Relaxed structures: NiFe

In NiFe, every Fe atom was replaced by Mo or Ru. Each began in the structure of NiFe, and the atoms and the lattice relaxed within its symmetry.

NiMo (P4/mmm), relaxed in PBE (VASP):
{"group": "P4/mmm", "cell": {"a": 2.635, "c": 3.805}, "sites": [["Mo", "1a", 0, 0, 0], ["Ni", "1d", 0.5, 0.5, 0.5]]}

NiMo (P4/mmm), relaxed in LDA (Quantum ESPRESSO):
{"group": "P4/mmm", "cell": {"a": 2.584, "c": 3.718}, "sites": [["Mo", "1a", 0, 0, 0], ["Ni", "1d", 0.5, 0.5, 0.5]]}

NiRu (P4/mmm), relaxed in PBE (VASP):
{"group": "P4/mmm", "cell": {"a": 2.589, "c": 3.693}, "sites": [["Ni", "1d", 0.5, 0.5, 0.5], ["Ru", "1a", 0, 0, 0]]}

NiRu (P4/mmm), held on the lattice of NiFe, spin-polarized, relaxed in PBE (VASP):
{"group": "P4/mmm", "cell": {"a": 2.51, "c": 3.582}, "sites": [["Ni", "1d", 0.5, 0.5, 0.5], ["Ru", "1a", 0, 0, 0]]}

NiRu (P4/mmm), held on the lattice of NiFe, spin-polarized, relaxed in LDA (Quantum ESPRESSO):
{"group": "P4/mmm", "cell": {"a": 2.432, "c": 3.5}, "sites": [["Ni", "1d", 0.5, 0.5, 0.5], ["Ru", "1a", 0, 0, 0]]}
